Relaxed structures: Cd4ZnSe5

In Cd4ZnSe5, every Zn atom was replaced by Mg or Hg. Each began in the structure of Cd4ZnSe5, and the atoms and the lattice relaxed within its symmetry.

Cd4ZnSe5 (I-4m2), relaxed in rSCAN (VASP):
{"group": "I-4m2", "cell": {"a": 4.256, "c": 30.407}, "sites": [["Cd", "4e", 0, 0, 0.0946], ["Cd", "4e", 0, 0, 0.3018], ["Se", "2c", 0, 0.5, 0.25], ["Se", "4f", 0, 0.5, 0.0427], ["Se", "4f", 0, 0.5, 0.6464], ["Zn", "2b", 0, 0, 0.5]]}

Cd4ZnSe5 (I-4m2), relaxed in PBEsol+D3(BJ) (SIESTA):
{"group": "I-4m2", "cell": {"a": 4.218, "c": 30.042}, "sites": [["Cd", "4e", 0, 0, 0.095], ["Cd", "4e", 0, 0, 0.3017], ["Se", "2c", 0, 0.5, 0.25], ["Se", "4f", 0, 0.5, 0.0433], ["Se", "4f", 0, 0.5, 0.6466], ["Zn", "2b", 0, 0, 0.5]]}

Cd4MgSe5 (I-4m2), relaxed in rSCAN (VASP):
{"group": "I-4m2", "cell": {"a": 4.316, "c": 30.391}, "sites": [["Cd", "4e", 0, 0, 0.0974], ["Cd", "4e", 0, 0, 0.3009], ["Mg", "2b", 0, 0, 0.5], ["Se", "2c", 0, 0.5, 0.25], ["Se", "4f", 0, 0.5, 0.0463], ["Se", "4f", 0, 0.5, 0.6483]]}

Cd4MgSe5 (I-4m2), relaxed in PBEsol+D3(BJ) (SIESTA):
{"group": "I-4m2", "cell": {"a": 4.279, "c": 30.04}, "sites": [["Cd", "4e", 0, 0, 0.0981], ["Cd", "4e", 0, 0, 0.3006], ["Mg", "2b", 0, 0, 0.5], ["Se", "2c", 0, 0.5, 0.25], ["Se", "4f", 0, 0.5, 0.0471], ["Se", "4f", 0, 0.5, 0.6487]]}

Cd4HgSe5 (I-4m2), relaxed in rSCAN (VASP):
{"group": "I-4m2", "cell": {"a": 4.351, "c": 30.684}, "sites": [["Cd", "4e", 0, 0, 0.1006], ["Cd", "4e", 0, 0, 0.2998], ["Hg", "2b", 0, 0, 0.5], ["Se", "2c", 0, 0.5, 0.25], ["Se", "4f", 0, 0.5, 0.051], ["Se", "4f", 0, 0.5, 0.6504]]}

Cd4HgSe5 (I-4m2), relaxed in PBEsol+D3(BJ) (SIESTA):
{"group": "I-4m2", "cell": {"a": 4.304, "c": 30.335}, "sites": [["Cd", "4e", 0, 0, 0.1009], ["Cd", "4e", 0, 0, 0.2997], ["Hg", "2b", 0, 0, 0.5], ["Se", "2c", 0, 0.5, 0.25], ["Se", "4f", 0, 0.5, 0.0511], ["Se", "4f", 0, 0.5, 0.6506]]}
